Relaxed structures: MgZrZn2

The outermost plane of Mg on both faces of a (110) film of MgZrZn2 was replaced by Li, Ag or Hf. The film has 20 atoms in its cell. They relaxed, at the in-plane lattice that an earlier step gave it.

A (110) film of MgZrZn2, about 12 Å thick, relaxed in PBEsol:
20
Lattice="4.591 0 0 0 6.4926 0 0 0 22.1817" pbc="T T F"
Zn 0 1.501 6.321
Mg 2.295 3.246 6.29
Zn 0 4.992 6.321
Zr 2.295 0 6.779
Zr 0 3.246 8.572
Mg 0 0 8.888
Zn 2.295 1.712 8.87
Zn 2.295 4.78 8.87
Zr 2.295 0 11.091
Zn 0 1.771 11.091
Mg 2.295 3.246 11.091
Zn 0 4.722 11.091
Mg 0 0 13.294
Zn 2.295 1.712 13.312
Zn 2.295 4.78 13.312
Zr 0 3.246 13.609
Zr 2.295 0 15.402
Zn 0 1.501 15.861
Mg 2.295 3.246 15.891
Zn 0 4.992 15.861

A (110) film of MgZrZn2, about 12 Å thick, relaxed in r2SCAN:
20
Lattice="4.591 0 0 0 6.4926 0 0 0 22.1817" pbc="T T F"
Zn 0 1.505 6.241
Mg 2.295 3.246 6.23
Zn 0 4.988 6.241
Zr 2.295 0 6.753
Zr 0 3.246 8.517
Mg 0 0 8.873
Zn 2.295 1.718 8.859
Zn 2.295 4.775 8.859
Zr 2.295 0 11.091
Zn 0 1.789 11.091
Mg 2.295 3.246 11.091
Zn 0 4.704 11.091
Mg 0 0 13.308
Zn 2.295 1.718 13.323
Zn 2.295 4.775 13.323
Zr 0 3.246 13.665
Zr 2.295 0 15.429
Zn 0 1.505 15.941
Zn 0 4.988 15.941
Mg 2.295 3.246 15.952

A (110) film of MgZrZn2, about 12 Å thick, with Li for the outermost Mg, relaxed in PBEsol:
20
Lattice="4.591 0 0 0 6.4926 0 0 0 22.6032" pbc="T T F"
Li 2.295 3.246 6.578
Zn 0 1.554 6.688
Zn 0 4.939 6.688
Zr 2.295 0 6.913
Zr 0 3.246 8.912
Zn 2.295 1.711 8.995
Zn 2.295 4.782 8.995
Mg 0 0 9.077
Zr 2.295 0 11.302
Zn 0 1.701 11.302
Mg 2.295 3.246 11.302
Zn 0 4.791 11.302
Mg 0 0 13.526
Zn 2.295 1.711 13.609
Zn 2.295 4.782 13.609
Zr 0 3.246 13.691
Zr 2.295 0 15.69
Zn 0 1.554 15.916
Zn 0 4.939 15.916
Li 2.295 3.246 16.025

A (110) film of MgZrZn2, about 12 Å thick, with Li for the outermost Mg, relaxed in r2SCAN:
20
Lattice="4.591 0 0 0 6.4926 0 0 0 22.6032" pbc="T T F"
Li 2.295 3.246 6.491
Zn 0 1.546 6.611
Zn 0 4.946 6.611
Zr 2.295 0 6.891
Zr 0 3.246 8.839
Zn 2.295 1.713 8.991
Zn 2.295 4.78 8.991
Mg 0 0 9.065
Zr 2.295 0 11.302
Zn 0 1.738 11.302
Mg 2.295 3.246 11.302
Zn 0 4.754 11.302
Mg 0 0 13.538
Zn 2.295 1.713 13.612
Zn 2.295 4.78 13.612
Zr 0 3.246 13.765
Zr 2.295 0 15.712
Zn 0 1.546 15.992
Zn 0 4.946 15.992
Li 2.295 3.246 16.112

A (110) film of MgZrZn2, about 12 Å thick, with Ag for the outermost Mg, relaxed in PBEsol:
20
Lattice="4.591 0 0 0 6.4926 0 0 0 22.6032" pbc="T T F"
Zn 0 1.703 6.545
Zn 0 4.79 6.545
Zr 2.295 0 6.859
Ag 2.295 3.246 6.88
Zr 0 3.246 8.936
Mg 0 0 9.001
Zn 2.295 1.631 9.049
Zn 2.295 4.862 9.049
Zr 2.295 0 11.302
Zn 0 1.673 11.302
Mg 2.295 3.246 11.302
Zn 0 4.82 11.302
Mg 0 0 13.602
Zn 2.295 1.631 13.554
Zn 2.295 4.862 13.554
Zr 0 3.246 13.668
Zr 2.295 0 15.744
Ag 2.295 3.246 15.723
Zn 0 1.703 16.058
Zn 0 4.79 16.058

A (110) film of MgZrZn2, about 12 Å thick, with Ag for the outermost Mg, relaxed in r2SCAN:
20
Lattice="4.591 0 0 0 6.4926 0 0 0 22.6032" pbc="T T F"
Zn 0 1.708 6.473
Zn 0 4.784 6.473
Zr 2.295 0 6.827
Ag 2.295 3.246 6.796
Zr 0 3.246 8.887
Mg 0 0 8.99
Zn 2.295 1.636 9.03
Zn 2.295 4.856 9.03
Zr 2.295 0 11.302
Zn 0 1.7 11.302
Mg 2.295 3.246 11.302
Zn 0 4.793 11.302
Mg 0 0 13.613
Zn 2.295 1.636 13.574
Zn 2.295 4.856 13.574
Zr 0 3.246 13.716
Zr 2.295 0 15.776
Ag 2.295 3.246 15.807
Zn 0 1.708 16.13
Zn 0 4.784 16.13

A (110) film of MgZrZn2, about 12 Å thick, with Hf for the outermost Mg, relaxed in PBEsol:
20
Lattice="4.591 0 0 0 6.4926 0 0 0 22.6032" pbc="T T F"
Zn 0 1.564 6.573
Zn 0 4.929 6.573
Hf 2.295 3.246 6.656
Zr 2.295 0 6.806
Zr 0 3.246 8.892
Mg 0 0 9.03
Zn 2.295 1.625 9.026
Zn 2.295 4.867 9.026
Zr 2.295 0 11.302
Zn 0 1.675 11.302
Mg 2.295 3.246 11.302
Zn 0 4.818 11.302
Mg 0 0 13.573
Zn 2.295 1.625 13.577
Zn 2.295 4.867 13.577
Zr 0 3.246 13.712
Zr 2.295 0 15.798
Hf 2.295 3.246 15.947
Zn 0 1.564 16.03
Zn 0 4.929 16.03

A (110) film of MgZrZn2, about 12 Å thick, with Hf for the outermost Mg, relaxed in r2SCAN:
20
Lattice="4.591 0 0 0 6.4926 0 0 0 22.6032" pbc="T T F"
Zn 0 1.581 6.548
Zn 0 4.912 6.548
Hf 2.295 3.246 6.591
Zr 2.295 0 6.73
Zr 0 3.246 8.902
Mg 0 0 9.004
Zn 2.295 1.615 8.99
Zn 2.295 4.877 8.99
Zr 2.295 0 11.302
Zn 0 1.662 11.302
Mg 2.295 3.246 11.302
Zn 0 4.831 11.302
Mg 0 0 13.599
Zn 2.295 1.615 13.613
Zn 2.295 4.877 13.613
Zr 0 3.246 13.702
Zr 2.295 0 15.873
Hf 2.295 3.246 16.012
Zn 0 1.581 16.056
Zn 0 4.912 16.056
